Relaxed structures: PbZnSe2

In PbZnSe2, every Zn atom was replaced by Mg, Cd or Hg. Each began in the structure of PbZnSe2, and the atoms and the lattice relaxed within its symmetry.

PbZnSe2 (P-6m2), unstable to distortion according to a learned potential, relaxed in rVV10:
{"group": "P-6m2", "cell": {"a": 4.097, "c": 17.394}, "sites": [["Pb", "2i", "2/3", "1/3", 0.1107], ["Se", "2g", 0, 0, 0.2019], ["Se", "2i", "2/3", "1/3", 0.393], ["Zn", "2g", 0, 0, 0.3621]]}

PbMgSe2 (P-6m2), unstable to distortion according to a learned potential, relaxed in r2SCAN+rVV10:
{"group": "P-6m2", "cell": {"a": 4.23, "c": 17.123}, "sites": [["Mg", "2g", 0, 0, 0.3622], ["Pb", "2i", "2/3", "1/3", 0.1121], ["Se", "2g", 0, 0, 0.1955], ["Se", "2i", "2/3", "1/3", 0.3823]]}

PbMgSe2 (P-6m2), unstable to distortion according to a learned potential, relaxed in rVV10:
{"group": "P-6m2", "cell": {"a": 4.287, "c": 16.919}, "sites": [["Mg", "2g", 0, 0, 0.3639], ["Pb", "2i", "2/3", "1/3", 0.1103], ["Se", "2g", 0, 0, 0.1969], ["Se", "2i", "2/3", "1/3", 0.3909]]}

PbCdSe2 (P-6m2), unstable to distortion according to a learned potential, relaxed in rVV10:
{"group": "P-6m2", "cell": {"a": 4.359, "c": 17.193}, "sites": [["Cd", "2g", 0, 0, 0.3583], ["Pb", "2i", "2/3", "1/3", 0.1067], ["Se", "2g", 0, 0, 0.1894], ["Se", "2i", "2/3", "1/3", 0.3998]]}

PbHgSe2 (P-6m2), unstable to distortion according to a learned potential, relaxed in rVV10:
{"group": "P-6m2", "cell": {"a": 4.369, "c": 17.667}, "sites": [["Hg", "2g", 0, 0, 0.3552], ["Pb", "2i", "2/3", "1/3", 0.1045], ["Se", "2g", 0, 0, 0.1842], ["Se", "2i", "2/3", "1/3", 0.3967]]}

PbCdSe2 (P-6m2), held on the lattice of PbZnSe2, relaxed in rVV10:
{"group": "P-6m2", "cell": {"a": 4.098, "c": 17.382}, "sites": [["Cd", "2g", 0, 0, 0.3507], ["Pb", "2i", "2/3", "1/3", 0.1009], ["Se", "2g", 0, 0, 0.1923], ["Se", "2i", "2/3", "1/3", 0.4099]]}
